In2SiF6 (Fm-3m)

This crystal was modelled from Tl2SiF6 (Fm-3m) by replacing Tl by In.

The geometry is from r2SCAN (our DFT code, 500 eV cutoff) under symmetry constraints. Single-point runs followed with the hybrid PBE0@PBE (GPAW). Values from PBEsol (our DFT code) follow a separate relaxation.

Computing times, on virtual CPUs of a shared Intel Xeon (Granite Rapids) server
Method | k-points | One run
r2SCAN (our DFT code) | 5×5×5 | 41 s on 1 CPU
PBEsol (our DFT code) | 5×5×5 | 16 s on 1 CPU
SCAN (GPAW) | 5×5×5 | not given
PBE0@PBE (GPAW) | 3×3×3 | not given
One run is the wall time to compute the 9-atom cell from scratch, at fixed geometry with those k-points, plus any analysis of its bands, orbitals and charges, which differs between methods.

The PBE0@PBE k-mesh misses a band edge, which was reached by a step of 0.84 eV along the r2SCAN bands.

data_In2SiF6
_symmetry_space_group_name_H-M 'Fm-3m'
_symmetry_Int_Tables_number 225
_cell_length_a 8.438
_cell_length_b 8.438
_cell_length_c 8.438
_cell_angle_alpha 90
_cell_angle_beta 90
_cell_angle_gamma 90
loop_
_atom_site_label
_atom_site_fract_x
_atom_site_fract_y
_atom_site_fract_z
F1 0 0 0.2014
Si1 0 0 0
In1 0.25 0.25 0.25

Si has 6 F at 1.70 Å.

Property | Method and value
Band gap (eV) | r2SCAN gives 4.09, PBE0@PBE gives 5.40, PBEsol gives 3.68
Formation energy (eV/atom) | r2SCAN gives −2.735, PBEsol gives −2.536
Volume per atom (Å³) | r2SCAN gives 16.69, PBEsol gives 16.44
Bulk modulus (GPa) | PBEsol gives 24
Harmonic-mean electron mass (m_e) | r2SCAN gives 0.532, PBEsol gives 0.514
Mean electronic permittivity | r2SCAN gives 2.86, PBEsol gives 2.99

In r2SCAN the gap is direct; the conduction edge is mainly In p. LDA in the program GPAW disagrees on the volume per atom, giving 14.80 Å³.

At 0 K, r2SCAN finds no imaginary vibration at the zone centre, though the machine-learned potential SevenNet-0 finds it unstable, with imaginary vibration in a supercell of 72 atoms (down to 40i cm⁻¹).